Tetragonal Mn2Co5RhAl8 from first principles

This crystal was built from MnCo3Al4 (P4/mmm) by replacing 16.7% of the Co by Rh in an ordered pattern.

We optimised the atoms and lattice with plane-wave PBEsol in VASP, keeping the symmetry. For comparison we relaxed it with the machine-learned potential MACE-MPA-0.

Computing times, on virtual CPUs of a shared Intel Xeon server
Method | k-points | One run
PBEsol (VASP) | 8×8×8 | not given
MACE-MPA-0 | n/a | 1.1 s on 1 CPU
PBEsol+DMFT (w2dynamics) | 8×8×8 | 19 min on 16 CPUs
One run is the wall time to compute the 16-atom cell from scratch, at fixed geometry with those k-points, plus any analysis of its bands, orbitals and charges, which differs between methods. DMFT's k-points and times are for primitive cells, which can have fewer atoms, and one run covers its bands and all the iterations of its loop.

The formation energy's elemental references include antiferromagnetic fcc Mn. The density of states is a broadened average over interpolated bands, and can be 20% or more from the value at the Fermi level itself. Bulk Mn2Co5RhAl8 was computed with parallel spins. At its relaxed geometry under PBEsol, one antiparallel start ends about 210 meV per magnetic atom higher, and no other order was tried.

Property | Method and value
Formation energy (eV/atom) | PBEsol gives −0.582, MACE-MPA-0 gives −0.572
Spin moment per atom (μB) | PBEsol gives 0.21
Volume per atom (Å³) | PBEsol gives 11.82, MACE-MPA-0 gives 12.24
Bulk modulus (GPa) | MACE-MPA-0 gives 151
Density of states within 0.4 eV of E_F (states/eV per atom) | PBEsol gives 0.51

It has no band gap in PBEsol, and the states at the Fermi level are mainly Co d and Mn d. Dynamical mean-field theory (PBEsol+DMFT in w2dynamics; U = 7.3 eV and J = 0.88 eV on Co d; U = 6 eV and J = 0.76 eV on Mn d; U = 4.5 eV and J = 0.67 eV on Rh d) describes the paramagnet at 600 K. Such results depend on U and J. The paramagnet is a bad metal, in which d electrons of Mn scatter too strongly to form quasiparticles, so it has no mass enhancement. It has unscreened d moments of up to 2.0 μB.

At 0 K, MACE-MPA-0 finds no imaginary vibration in a supercell of 64 atoms. Its PBEsol energy of mixing from MnCo3Al4 and MnRh3Al4 in the P4/mmm structure is +9 meV/atom.

{"space_group": "I4/mmm (No. 139)", "abc_angstrom": [4.021, 4.021, 23.396], "angles": [90, 90, 90], "sites": [["Al", "8g", 0, 0.5, 0.1833], ["Al", "8g", 0, 0.5, 0.0637], ["Mn", "4e", 0, 0, 0.25], ["Rh", "2a", 0, 0, 0], ["Co", "2b", 0, 0, 0.5], ["Co", "4e", 0, 0, 0.1236], ["Co", "4e", 0, 0, 0.3768]]}